Relaxed structures: CaFCl

Biaxial strain was applied to CaFCl in the (001) plane. Positive strain is tensile. The atoms and the rest of the lattice relaxed, so that the only stress is the imposed one.

CaFCl (P4/nmm), -2.4% biaxial strain in the (001) plane, relaxed in HSE06:
{"group": "P4/nmm", "origin": 2, "cell": {"a": 3.79, "c": 7.373}, "sites": [["Ca", "2c", 0.25, 0.25, 0.8158], ["Cl", "2c", 0.25, 0.25, 0.3433], ["F", "2a", 0.25, 0.75, 0]]}

CaFCl (P4/nmm), -2.4% biaxial strain in the (001) plane, relaxed in PBEsol:
{"group": "P4/nmm", "origin": 2, "cell": {"a": 3.754, "c": 7.025}, "sites": [["Ca", "2c", 0.25, 0.25, 0.8075], ["Cl", "2c", 0.25, 0.25, 0.3534], ["F", "2a", 0.25, 0.75, 0]]}

CaFCl (P4/nmm), -2.4% biaxial strain in the (001) plane, relaxed in r2SCAN:
{"group": "P4/nmm", "origin": 2, "cell": {"a": 3.777, "c": 7.181}, "sites": [["Ca", "2c", 0.25, 0.25, 0.811], ["Cl", "2c", 0.25, 0.25, 0.3486], ["F", "2a", 0.25, 0.75, 0]]}

CaFCl (P4/nmm), -1.2% biaxial strain in the (001) plane, relaxed in HSE06:
{"group": "P4/nmm", "origin": 2, "cell": {"a": 3.837, "c": 7.091}, "sites": [["Ca", "2c", 0.25, 0.25, 0.8103], ["Cl", "2c", 0.25, 0.25, 0.3502], ["F", "2a", 0.25, 0.75, 0]]}

CaFCl (P4/nmm), -1.2% biaxial strain in the (001) plane, relaxed in PBEsol:
{"group": "P4/nmm", "origin": 2, "cell": {"a": 3.8, "c": 6.88}, "sites": [["Ca", "2c", 0.25, 0.25, 0.8056], ["Cl", "2c", 0.25, 0.25, 0.3554], ["F", "2a", 0.25, 0.75, 0]]}

CaFCl (P4/nmm), -1.2% biaxial strain in the (001) plane, relaxed in r2SCAN:
{"group": "P4/nmm", "origin": 2, "cell": {"a": 3.824, "c": 7.004}, "sites": [["Ca", "2c", 0.25, 0.25, 0.8083], ["Cl", "2c", 0.25, 0.25, 0.3516], ["F", "2a", 0.25, 0.75, 0]]}

CaFCl (P4/nmm), +1.2% biaxial strain in the (001) plane, relaxed in HSE06:
{"group": "P4/nmm", "origin": 2, "cell": {"a": 3.93, "c": 6.792}, "sites": [["Ca", "2c", 0.25, 0.25, 0.8066], ["Cl", "2c", 0.25, 0.25, 0.3553], ["F", "2a", 0.25, 0.75, 0]]}

CaFCl (P4/nmm), +1.2% biaxial strain in the (001) plane, relaxed in PBEsol:
{"group": "P4/nmm", "origin": 2, "cell": {"a": 3.892, "c": 6.657}, "sites": [["Ca", "2c", 0.25, 0.25, 0.8042], ["Cl", "2c", 0.25, 0.25, 0.3575], ["F", "2a", 0.25, 0.75, 0]]}

CaFCl (P4/nmm), +1.2% biaxial strain in the (001) plane, relaxed in r2SCAN:
{"group": "P4/nmm", "origin": 2, "cell": {"a": 3.916, "c": 6.749}, "sites": [["Ca", "2c", 0.25, 0.25, 0.806], ["Cl", "2c", 0.25, 0.25, 0.3548], ["F", "2a", 0.25, 0.75, 0]]}

CaFCl (P4/nmm), +2.4% biaxial strain in the (001) plane, relaxed in HSE06:
{"group": "P4/nmm", "origin": 2, "cell": {"a": 3.977, "c": 6.682}, "sites": [["Ca", "2c", 0.25, 0.25, 0.8062], ["Cl", "2c", 0.25, 0.25, 0.3566], ["F", "2a", 0.25, 0.75, 0]]}

CaFCl (P4/nmm), +2.4% biaxial strain in the (001) plane, relaxed in PBEsol:
{"group": "P4/nmm", "origin": 2, "cell": {"a": 3.938, "c": 6.564}, "sites": [["Ca", "2c", 0.25, 0.25, 0.8044], ["Cl", "2c", 0.25, 0.25, 0.3579], ["F", "2a", 0.25, 0.75, 0]]}

CaFCl (P4/nmm), +2.4% biaxial strain in the (001) plane, relaxed in r2SCAN:
{"group": "P4/nmm", "origin": 2, "cell": {"a": 3.963, "c": 6.646}, "sites": [["Ca", "2c", 0.25, 0.25, 0.8059], ["Cl", "2c", 0.25, 0.25, 0.3555], ["F", "2a", 0.25, 0.75, 0]]}

CaFCl (P4/nmm), +2.4% biaxial strain in the (001) plane, other dimensions held, relaxed in HSE06:
{"group": "P4/nmm", "origin": 2, "cell": {"a": 3.977, "c": 6.92}, "sites": [["Ca", "2c", 0.25, 0.25, 0.8105], ["Cl", "2c", 0.25, 0.25, 0.3518], ["F", "2a", 0.25, 0.75, 0]]}

CaFCl (P4/nmm), +2.4% biaxial strain in the (001) plane, other dimensions held, relaxed in PBEsol:
{"group": "P4/nmm", "origin": 2, "cell": {"a": 3.938, "c": 6.761}, "sites": [["Ca", "2c", 0.25, 0.25, 0.8072], ["Cl", "2c", 0.25, 0.25, 0.3553], ["F", "2a", 0.25, 0.75, 0]]}

CaFCl (P4/nmm), +2.4% biaxial strain in the (001) plane, other dimensions held, relaxed in r2SCAN:
{"group": "P4/nmm", "origin": 2, "cell": {"a": 3.963, "c": 6.858}, "sites": [["Ca", "2c", 0.25, 0.25, 0.8093], ["Cl", "2c", 0.25, 0.25, 0.352], ["F", "2a", 0.25, 0.75, 0]]}
